Relaxed structures: NbWTe4

One point defect at a time was put into NbWTe4: W-on-Te antisite (next to 3 W); W vacancy; Nb interstitial. The perfect cell has 24 atoms. Its lattice was held, and the atoms relaxed.

A neutral W-on-Te antisite (next to 3 W) in NbWTe4 (P-6m2), 24-atom cell, relaxed in rev-vdW-DF2 (VASP):
{"group": "P3m1", "cell": {"a": 7.202, "c": 13.888}, "sites": [["Nb", "1a", 0, 0, 0.9991], ["Nb", "3d", 0.5025, 0.0049, 0.9951], ["Te", "1a", 0, 0, 0.3593], ["Te", "1c", "2/3", "1/3", 0.1317], ["Te", "1c", "2/3", "1/3", 0.8594], ["Te", "3d", 0.0025, 0.5012, 0.377], ["Te", "3d", 0.1641, 0.3282, 0.8616], ["Te", "3d", 0.1683, 0.3366, 0.1293], ["Te", "3d", 0.5001, 0.0002, 0.6321], ["W", "1a", 0, 0, 0.6326], ["W", "1c", "2/3", "1/3", 0.5027], ["W", "3d", 0.1468, 0.2936, 0.5099]]}

A neutral W vacancy in NbWTe4 (P-6m2), 24-atom cell, relaxed in rev-vdW-DF2 (VASP):
{"group": "P-6m2", "cell": {"a": 7.202, "c": 13.888}, "sites": [["Nb", "1a", 0, 0, 0], ["Nb", "3j", 0.0141, 0.5071, 0], ["Te", "2g", 0, 0, 0.3618], ["Te", "2i", "2/3", "1/3", 0.1288], ["Te", "6n", 0.1663, 0.3326, 0.1363], ["Te", "6n", 0.5009, 0.0017, 0.3776], ["W", "3k", 0.1543, 0.3087, 0.5]]}

A neutral Nb interstitial in NbWTe4 (P-6m2), 24-atom cell, relaxed in rev-vdW-DF2 (VASP):
25
Lattice="7.2018 0 0 -3.6009 6.2369 0 0 0 13.8882" pbc="T T T"
Nb 5.274 3.049 0
Nb 1.813 3.155 0
Nb 0.011 6.234 0
Nb 3.455 6.177 0
Te -0.037 2.071 1.802
Te -1.865 5.175 1.798
Te 3.529 2.039 1.893
Te 1.728 5.175 1.923
Te -0.028 0.099 4.94
Te 5.428 3.06 4.853
Te -0.178 6.125 5.134
Te 2.041 3.229 5.226
W 1.52 1.072 6.944
W 4.041 1.894 6.944
Nb -0.157 3.75 6.944
W 4.195 4.507 6.944
W 1.824 5.606 6.944
Te 2.041 3.229 8.662
Te -0.178 6.125 8.754
Te -0.028 0.099 8.948
Te 5.428 3.06 9.036
Te 3.529 2.039 11.995
Te 1.728 5.175 11.966
Te -0.037 2.071 12.086
Te -1.865 5.175 12.091
